Orthorhombic La2Co2NiPtAs4 from first principles

La2Co2NiPtAs4 was modelled from LaCoNiAs2 (I-4m2) by replacing 50% of the Ni by Pt in an ordered pattern.

We optimised the atoms and lattice with plane-wave PBEsol in our DFT code, keeping the symmetry. For comparison we relaxed it with the hybrid HSE06 (our DFT code) and the machine-learned potential MACE-MPA-0.

Computing times, on virtual CPUs of a shared AMD EPYC server
Method | k-points | One run
PBEsol (our DFT code) | 6×5×6 | 2.2 min on 1 CPU
r2SCAN (our DFT code) | 6×5×6 | 2.7 min on 1 CPU
TM (VASP) | 6×5×6 | not given
HSE06 (our DFT code) | 6×5×6 | 2.4 min on 12 CPUs
MACE-MPA-0 | n/a | under 1 s on 1 CPU
PBEsol+DMFT (w2dynamics) | 6×6×6 | not given
One run is the wall time to compute the 10-atom cell from scratch, at fixed geometry with those k-points, plus any analysis of its bands, orbitals and charges, which differs between methods. DMFT's k-points and times are for primitive cells, which can have fewer atoms, and one run covers its bands and all the iterations of its loop.

HSE06 tends to make a metal's bands too wide and its moments too large, so a GGA is often nearer to measurement. The density of states is a broadened average over interpolated bands, and can be 20% or more from the value at the Fermi level itself. Bulk La2Co2NiPtAs4 was computed with parallel spins. At its relaxed geometry under PBEsol, the lower of two antiparallel starts ends within 15 meV per magnetic atom, so the true order is left open.

The crystal is orthorhombic (C222). Its primitive cell in fractional coordinates:
a, b, c = 5.735, 5.728, 6.043 Å; α, β, γ = 90°, 118.33°, 90°
Co 0 0.25 0.5
Co 0.5 0.75 0.5
Pt 0.5 0.25 0.5
Ni 0 0.75 0.5
As 0.6456 0.9866 0.2655
As 0.1199 0.5134 0.2655
As 0.8801 0.5134 0.7345
As 0.3544 0.9866 0.7345
La 0 0.0048 0
La 0.5 0.4952 0

Property | PBEsol | HSE06 | MACE-MPA-0
Formation energy (eV/atom) | −0.790 | n/a | −0.776
Spin moment per atom (μB) | 0.22 | 0.37 | n/a
Volume per atom (Å³) | 17.47 | n/a | 17.91
Bulk modulus (GPa) | 105 | n/a | 96
Density of states within 0.4 eV of E_F (states/eV per atom) | 0.75 | 0.31 | n/a
Shear modulus (GPa) | 39 | n/a | 31

It has no band gap in PBEsol. It has none in HSE06 either. Dynamical mean-field theory (PBEsol+DMFT in w2dynamics; U = 7.3 eV and J = 0.88 eV on Co d; U = 8.5 eV and J = 0.93 eV on Ni d; a static U of 2 eV on As p; no 4f states) describes the paramagnet at 600 K. Such results depend on U and J, and some true Mott insulators stay metals. The paramagnet is a metal whose quasiparticles are damped, so its mass enhancement is rough. It has a mass enhancement of 2.0 and unscreened d moments of up to 0.7 μB.

At 0 K, PBEsol finds no imaginary vibration at the zone centre, though MACE-MPA-0 finds a vibration that is very soft or unstable.